LuY2N3 (Immm)

This crystal was derived from LuSc2N3 (Immm; itself made from ScN by substitution) by replacing Sc by Y.

How was it computed?
VASP relaxed the cell in PBE, with PBE PAW potentials (N, Y_sv, Lu), a 520 eV cutoff, Gaussian smearing of 0.1 eV. A copy was also relaxed with the machine-learned potential MACE-MPA-0.

Computing times, on virtual CPUs of a shared server
Method | k-points | One run
PBE (VASP) | 11×11×11 | 4.1 min on 2 CPUs
MACE-MPA-0 | n/a | under 1 s on 1 CPU
One run is the wall time to compute the 6-atom cell from scratch, at fixed geometry with those k-points, plus any analysis of its bands, orbitals and charges, which differs between methods.

What does the calculation predict?
Band gap (eV): PBE gives 0.12
Formation energy (eV/atom): PBE gives −1.742, MACE-MPA-0 gives −1.793
Volume per atom (Å³): PBE gives 14.35, MACE-MPA-0 gives 14.38
Bulk modulus (GPa): MACE-MPA-0 gives 158

What is known of its stability?
At 0 K, MACE-MPA-0 finds no imaginary vibration in a supercell of 24 atoms.

Where are the atoms?
Orthorhombic, Immm (No. 71), with a = 3.436 Å, b = 4.862 Å, c = 10.311 Å
N 2b (1/2, 0, 0), 4j (0, 1/2, 0.1635)
Y 4i (0, 0, 0.1663)
Lu 2c (0, 0, 1/2)

Y has 6 N at 2.43 to 2.46 Å; Lu has 6 N at 2.41 to 2.43 Å.